Computed properties of Be2GeSiAsP3 (P1)

Be2GeSiAsP3 was built from Be2GeSiP4 (I-4) by replacing 25% of the P by As in an ordered pattern.

The geometry is from r2SCAN (VASP, 500 eV cutoff). Values from the hybrid HSE06 (VASP) and PBEsol (GPAW) follow a separate relaxation.

Computing times, on virtual CPUs of a shared Intel Xeon server
Method | k-points | One run
r2SCAN (VASP) | 7×7×7 | not given
PBEsol (GPAW) | 7×7×7 | 2 min on 2 CPUs
HSE06 (VASP) | 3×3×3 | not given
One run is the wall time to compute the 8-atom cell from scratch, at fixed geometry with those k-points, plus any analysis of its bands, orbitals and charges, which differs between methods. Semilocal runs correct the energies, forces and stresses of HSE06 (VASP) for a coarse k-mesh, and a single run's time leaves them out.

The formation energy's elemental references include orthorhombic P. The HSE06 k-mesh is coarse, which can put its gap about 0.05 eV off.

The crystal is triclinic (P1). Its primitive cell in POSCAR format:
Be2GeSiAsP3
1.0
-2.6081 2.5974 5.2023
2.5982 -2.6026 5.1999
2.6094 2.6039 -5.2049
Be Si As P Ge
2 1 1 3 1
Direct
0.0033 0.9885 0.9986
0.2596 0.7616 0.5151
0.7447 0.2462 0.4872
0.9009 0.371 0.017
0.6279 0.6398 0.5225
0.3565 0.884 0.9857
0.1153 0.1049 0.4751
0.4919 0.504 0.9988

Band gap (eV): r2SCAN gives 1.00, HSE06 gives 1.46, PBEsol gives 0.61
Formation energy (eV/atom): r2SCAN gives −0.361, HSE06 gives −0.364, PBEsol gives −0.293
Volume per atom (Å³): r2SCAN gives 17.61, HSE06 gives 17.47, PBEsol gives 17.52
Bulk modulus (GPa): r2SCAN gives 92, PBEsol gives 90
Harmonic-mean electron mass (m_e): r2SCAN gives 0.319, PBEsol gives 0.307
Harmonic-mean hole mass (m_e): r2SCAN gives 0.27, PBEsol gives 0.26

In r2SCAN the gap is indirect; the valence edge is mainly P p and As p; the conduction edge is mainly Ge s and P p.

At 0 K, PBEsol finds no imaginary vibration at the zone centre. Its r2SCAN energy of mixing from Be2GeSiP4 and Be2GeSiAs4 in the I-4 structure is +4 meV/atom.